Computed properties of BaBSe3 (P1)

BaBSe3 was built from BaBS3 (P1) by replacing S by Se.

Method
We optimised the atoms and lattice with plane-wave PBEsol in our DFT code. We then ran the hybrid HSE06 (our DFT code) on the result. For comparison we relaxed it with the machine-learned potential SevenNet-0 and r2SCAN (our DFT code).

Computing times, on virtual CPUs of a shared AMD EPYC server
Method | k-points | One run
PBEsol (our DFT code) | 6×4×3 | 98 s on 1 CPU
r2SCAN (our DFT code) | 6×4×3 | 79 s on 1 CPU
mBEEF (VASP) | 6×4×3 | not given
HSE06 (our DFT code) | 4×3×2 | 1.9 min on 2 CPUs
r2SCAN0 (our DFT code) | 4×3×2 | 2.4 min on 2 CPUs
SevenNet-0 | n/a | under 1 s on 1 CPU
One run is the wall time to compute the 10-atom cell from scratch, at fixed geometry with those k-points, plus any analysis of its bands, orbitals and charges, which differs between methods.

Properties
Property | PBEsol | HSE06 | SevenNet-0 | r2SCAN
Band gap (eV) | 1.29 | 2.09 | n/a | 1.73
Formation energy (eV/atom) | −0.871 | n/a | −0.928 | −1.062
Volume per atom (Å³) | 27.88 | n/a | 29.82 | 29.47
Mean static permittivity | 10.9 | n/a | n/a | 10.0
Bulk modulus (GPa) | 25 | n/a | 16 | 24
Harmonic-mean electron mass (m_e) | n/a | n/a | n/a | 0.993

In PBEsol the gap is indirect; the valence edge is mainly Se p; the conduction edge is mainly B p and Se p. r2SCAN0 typically makes a semiconductor's gap 0.7 eV too wide. The hybrid r2SCAN0 in our DFT code disagrees on the band gap, giving 2.94 eV.

Stability
At 0 K, PBEsol finds no imaginary vibration at the zone centre.

Structure
The crystal is triclinic (P1). Its primitive cell in POSCAR format:
BaBSe3
1.0
4.5065 -0.0383 -0.0014
0.3078 6.9182 0.0125
2.0458 3.1874 8.943
B Se Ba
2 6 2
Direct
0.2813 0.3204 0.233
0.5388 0.5901 0.8725
0.4111 0.5903 0.0782
0.409 0.0542 0.2326
0.5795 0.358 0.8017
0.6099 0.8761 0.7399
0.794 0.6645 0.3375
0.9777 0.3249 0.4061
0.9982 0.9933 0.9912
0.1839 0.6733 0.5688

B has 3 Se at 1.91 to 1.98 Å.